Relaxed structures: TaNbRu2

In TaNbRu2, every Ta atom was replaced by Ti or Mo. Each began in the structure of TaNbRu2, and the atoms and the lattice relaxed within its symmetry.

TaNbRu2 (P4/mmm), unstable to distortion according to a learned potential, relaxed in PBEsol (VASP):
{"group": "P4/mmm", "cell": {"a": 4.284, "c": 3.372}, "sites": [["Nb", "1d", 0.5, 0.5, 0.5], ["Ru", "2f", 0, 0.5, 0], ["Ta", "1b", 0, 0, 0.5]]}

MoNbRu2 (P4/mmm), unstable to distortion according to a learned potential, relaxed in PBEsol (VASP):
{"group": "P4/mmm", "cell": {"a": 3.981, "c": 3.75}, "sites": [["Mo", "1b", 0, 0, 0.5], ["Nb", "1d", 0.5, 0.5, 0.5], ["Ru", "2f", 0, 0.5, 0]]}
